Computed properties of RbCaYTe3 (Cmcm)

This crystal was derived from CsCaYTe3 (Cmcm; itself made from CsLaZnTe3 by substitution) by replacing Cs by Rb.

Quantum ESPRESSO relaxed the cell in PBE, with GBRV 1.5 ultrasoft PBE pseudopotentials, cutoffs of 40 Ry for the orbitals and 320 Ry for the density, and Gaussian smearing of 0.02 eV. That geometry also served for the hybrid r2SCANh (VASP). A copy was also relaxed with the machine-learned potential MACE-MPA-0.

Computing times, on virtual CPUs of a shared server
Method | k-points | One run
PBE (Quantum ESPRESSO) | 5×5×2 | 2.4 min on 8 CPUs
revTPSS (VASP) | 5×5×2 | not given
r2SCANh (VASP) | 3×3×1 | not given
MACE-MPA-0 | n/a | under 1 s on 1 CPU
One run is the wall time to compute the 12-atom cell from scratch, at fixed geometry with those k-points, plus any analysis of its bands, orbitals and charges, which differs between methods.

The r2SCANh k-mesh misses a band edge, which was reached by a step of 0.25 eV along the PBE bands. Spin-orbit coupling is left out of the properties listed below, though the crystal holds Te.

The crystal is orthorhombic (Cmcm). Its primitive cell in fractional coordinates:
a, b, c = 8.704, 8.704, 12.21 Å; α, β, γ = 90°, 90°, 148.45°
Ca 0.4625 0.5375 0.75
Ca 0.5375 0.4625 0.25
Y 0 0 0.5
Y 0 0 0
Te 0.069 0.931 0.75
Te 0.623 0.377 0.0369
Te 0.623 0.377 0.4631
Te 0.931 0.069 0.25
Te 0.377 0.623 0.5369
Te 0.377 0.623 0.9631
Rb 0.2591 0.7409 0.25
Rb 0.7409 0.2591 0.75

At 0 K, MACE-MPA-0 finds no imaginary vibration in a supercell of 48 atoms.

Method | Band gap (eV) | Formation energy (eV/atom) | Volume per atom (Å³) | Bulk modulus (GPa)
PBE | 1.39 | −1.321 | 40.33 | n/a
r2SCANh | 2.30 | n/a | n/a | n/a
MACE-MPA-0 | n/a | −1.339 | 39.59 | 14

In PBE the gap is indirect; the valence edge is mainly Te p; the conduction edge is mainly Y d.